Relaxed structures: La3NbO7

One point defect at a time was put into La3NbO7: O vacancy (next to 4 La); Nb vacancy; La vacancy (7-fold site). The perfect cell has 44 atoms. Its lattice was held, and the atoms relaxed.

A neutral Nb vacancy in La3NbO7 (Cmcm), 44-atom cell, spin-polarized, relaxed in r2SCAN:
{"group": "C2/m", "cell": {"a": 17.309, "b": 11.194, "c": 7.561, "beta": 115.9}, "sites": [["La", "2a", 0, 0, 0], ["La", "2d", 0, 0.5, 0.5], ["La", "4i", 0.2489, 0.5, 0.7272], ["La", "8j", 0.124, 0.2813, 0.9388], ["La", "8j", 0.1305, 0.2174, 0.4523], ["Nb", "2c", 0, 0, 0.5], ["Nb", "4i", 0.244, 0.5, 0.2409], ["O", "4i", 0.1226, 0, 0.5478], ["O", "4i", 0.1313, 0.5, 0.0512], ["O", "8j", 0.0189, 0.1268, 0.7024], ["O", "8j", 0.0216, 0.3625, 0.2403], ["O", "8j", 0.1249, 0.1314, 0.1559], ["O", "8j", 0.1271, 0.37, 0.6621], ["O", "8j", 0.2261, 0.1358, 0.8778], ["O", "8j", 0.231, 0.3796, 0.4357]]}

A neutral Nb vacancy in La3NbO7 (Cmcm), 44-atom cell, spin-polarized, relaxed in PBEsol:
{"group": "C2/m", "cell": {"a": 17.195, "b": 11.102, "c": 7.489, "beta": 115.82}, "sites": [["La", "2a", 0, 0, 0], ["La", "2d", 0, 0.5, 0.5], ["La", "4i", 0.2486, 0, 0.2667], ["La", "8j", 0.12, 0.2853, 0.9333], ["La", "8j", 0.1285, 0.2206, 0.4483], ["Nb", "2c", 0, 0, 0.5], ["Nb", "4i", 0.2456, 0.5, 0.2438], ["O", "4i", 0.1222, 0, 0.5451], ["O", "4i", 0.1332, 0.5, 0.0456], ["O", "8j", 0.0194, 0.1257, 0.7053], ["O", "8j", 0.0208, 0.3628, 0.2553], ["O", "8j", 0.1234, 0.1326, 0.152], ["O", "8j", 0.1309, 0.3714, 0.6662], ["O", "8j", 0.2244, 0.1375, 0.8741], ["O", "8j", 0.232, 0.3799, 0.4398]]}
